Computed properties of Cs3RbTeHI (I4mm)

Cs3RbTeHI was derived from Cs4TeHI (I4mm) by replacing 25% of the Cs by Rb in an ordered pattern.

How was it computed?
Structure relaxed by HSE06 in our DFT code. Relaxed separately: r2SCAN (our DFT code) and the machine-learned potential PET-MAD-S 1.6+D3(BJ).

Computing times, on virtual CPUs of a shared AMD EPYC server
Method | k-points | One run
HSE06 (our DFT code) | 5×5×5 | 66 s on 4 CPUs
r2SCAN (our DFT code) | 5×5×5 | 62 s on 1 CPU
r2SCAN+D3(BJ) (GPAW) | 5×5×5 | not given
rMGGAC (VASP) | 5×5×5 | not given
DD-PBE0 (VASP) | 3×3×3 | not given
PET-MAD-S 1.6+D3(BJ) | n/a | under 1 s on 1 CPU
One run is the wall time to compute the 7-atom cell from scratch, at fixed geometry with those k-points, plus any analysis of its bands, orbitals and charges, which differs between methods. One run of DD-PBE0 (VASP) leaves out the run for its permittivity.

Spin-orbit coupling is left out of the properties listed below, though the crystal holds I and Te. The formation energy's elemental references include the I2 molecule.

Where are the atoms?
The crystal is tetragonal (I4mm). Its primitive cell in extended XYZ format, in Å:
7
Lattice="0 -5.7177 0 -5.7177 0 0 2.8589 -2.8589 -10.0955" pbc="T T T"
H -2.859 -2.859 -6.109
Te 0 -5.718 -9.377
I 0 -5.718 -3.79
Rb 0 -5.718 -0.051
Cs -2.859 -2.859 -3.03
Cs -2.859 -5.718 -6.815
Cs 0 -2.859 -6.815

What is known of its stability?
At 0 K, HSE06 finds no imaginary vibration at the zone centre, though PBEsol in our DFT code finds a vibration that is very soft or unstable. Its HSE06 energy of mixing from Cs4TeHI and Rb4TeHI in the I4mm structure is +18 meV/atom.

What does the calculation predict?
Property | Method and value
Band gap (eV) | HSE06 gives 2.80, r2SCAN gives 2.52
Formation energy (eV/atom) | HSE06 gives −1.011, r2SCAN gives −1.124, PET-MAD-S 1.6+D3(BJ) gives −1.153
Volume per atom (Å³) | HSE06 gives 47.15, r2SCAN gives 46.55, PET-MAD-S 1.6+D3(BJ) gives 44.44
Bulk modulus (GPa) | PET-MAD-S 1.6+D3(BJ) gives 12

In HSE06 the gap is direct. The hybrid DD-PBE0 in the program VASP disagrees on the band gap, giving 3.82 eV. PBEsol+D3(BJ) in the program GPAW disagrees on the volume per atom, giving 40.66 Å³.